Relaxed structures: ZrTiAs2

In ZrTiAs2, one Ti atom in 8 was replaced by Mn or Mo. All runs used one cell of 32 atoms, in which the atoms and the lattice relaxed.

Mn substituting for Ti in ZrTiAs2 (P63mc), 1 in 8, spin-polarized, relaxed in r2SCAN:
{"group": "P3m1", "cell": {"a": 7.501, "c": 12.452}, "sites": [["As", "1a", 0, 0, 0.6398], ["As", "1b", "1/3", "2/3", 0.374], ["As", "1b", "1/3", "2/3", 0.8717], ["As", "1c", "2/3", "1/3", 0.1397], ["As", "3d", 0.1691, 0.3382, 0.1385], ["As", "3d", 0.3318, 0.1659, 0.3722], ["As", "3d", 0.333, 0.1665, 0.8737], ["As", "3d", 0.5002, 0.0005, 0.6401], ["Mn", "1a", 0, 0, 0.2566], ["Ti", "1c", "2/3", "1/3", 0.766], ["Ti", "3d", 0.1657, 0.3313, 0.7662], ["Ti", "3d", 0.5005, 0.001, 0.267], ["Zr", "1a", 0, 0, 0.0024], ["Zr", "1c", "2/3", "1/3", 0.5029], ["Zr", "3d", 0.0015, 0.5007, 0.0008], ["Zr", "3d", 0.1667, 0.3335, 0.5014]]}

Mn substituting for Ti in ZrTiAs2 (P63mc), 1 in 8, spin-polarized, relaxed in PBEsol:
{"group": "P3m1", "cell": {"a": 7.401, "c": 12.336}, "sites": [["As", "1a", 0, 0, 0.6401], ["As", "1b", "1/3", "2/3", 0.3734], ["As", "1b", "1/3", "2/3", 0.872], ["As", "1c", "2/3", "1/3", 0.1407], ["As", "3d", 0.1671, 0.3341, 0.1412], ["As", "3d", 0.3276, 0.1638, 0.3694], ["As", "3d", 0.3335, 0.1667, 0.874], ["As", "3d", 0.5006, 0.0012, 0.64], ["Mn", "1a", 0, 0, 0.2595], ["Ti", "1c", "2/3", "1/3", 0.7662], ["Ti", "3d", 0.1657, 0.3314, 0.7665], ["Ti", "3d", 0.5007, 0.0015, 0.2675], ["Zr", "1a", 0, 0, 0.002], ["Zr", "1c", "2/3", "1/3", 0.4997], ["Zr", "3d", 0.0014, 0.5007, 0.0012], ["Zr", "3d", 0.1665, 0.333, 0.5002]]}

Mo substituting for Ti in ZrTiAs2 (P63mc), 1 in 8, relaxed in r2SCAN:
32
Lattice="7.5001 0.0031 0.0013 -3.7473 6.4968 -0.0013 0.0021 -0.0012 12.3668" pbc="T T T"
Zr -0.025 2.178 0.021
Zr 3.755 2.187 0.021
Zr -1.89 5.396 0.02
Zr 1.862 5.422 0.021
As 1.862 1.088 1.708
As 5.623 1.103 1.763
As -0.017 4.32 1.763
As 3.731 4.343 1.756
Ti 3.642 2.144 3.301
Ti 1.864 5.423 3.294
Ti -1.909 5.517 3.299
Mo 0.1 2.104 3.396
As 5.61 3.258 4.517
As 3.741 0.004 4.637
As 1.893 3.295 4.662
As 3.721 6.458 4.665
Zr 1.844 1.1 6.164
Zr 5.629 1.125 6.164
Zr -0.033 4.305 6.162
Zr 3.763 4.324 6.21
As -0.015 2.172 7.918
As 3.74 2.163 7.914
As -1.877 5.422 7.912
As 1.859 5.424 7.897
Ti 1.867 1.085 9.485
Ti 5.606 1.067 9.485
Ti 3.728 4.346 9.48
Ti 0.005 4.355 9.483
As 3.732 0.009 10.83
As 7.491 0.007 10.818
As 1.866 3.251 10.816
As 5.617 3.254 10.783

Mo substituting for Ti in ZrTiAs2 (P63mc), 1 in 8, relaxed in PBEsol:
32
Lattice="7.4125 0.0016 0.0008 -3.7048 6.4208 -0.0009 0.0013 -0.001 12.2827" pbc="T T T"
Zr -0.032 2.157 0.012
Zr 3.72 2.164 0.014
Zr -1.867 5.323 0.013
Zr 1.835 5.359 0.019
As 1.847 1.072 1.679
As 5.557 1.097 1.77
As -0.024 4.266 1.772
As 3.687 4.291 1.752
Ti 3.57 2.114 3.283
Ti 1.852 5.356 3.277
Ti -1.902 5.48 3.282
Mo 0.128 2.059 3.355
As 5.549 3.216 4.437
As 3.702 0 4.601
As 1.866 3.263 4.645
As 3.668 6.38 4.651
Zr 1.829 1.083 6.124
Zr 5.554 1.125 6.12
Zr -0.05 4.254 6.119
Zr 3.734 4.261 6.16
As 1.837 5.359 7.837
As -0.016 2.148 7.873
As 3.696 2.136 7.872
As -1.856 5.358 7.871
Ti 5.544 1.041 9.423
Ti 1.84 1.074 9.425
Ti 0.016 4.307 9.422
Ti 3.672 4.3 9.417
As 7.405 0.004 10.749
As 1.845 3.212 10.746
As 5.551 3.214 10.688
As 3.686 0.01 10.754
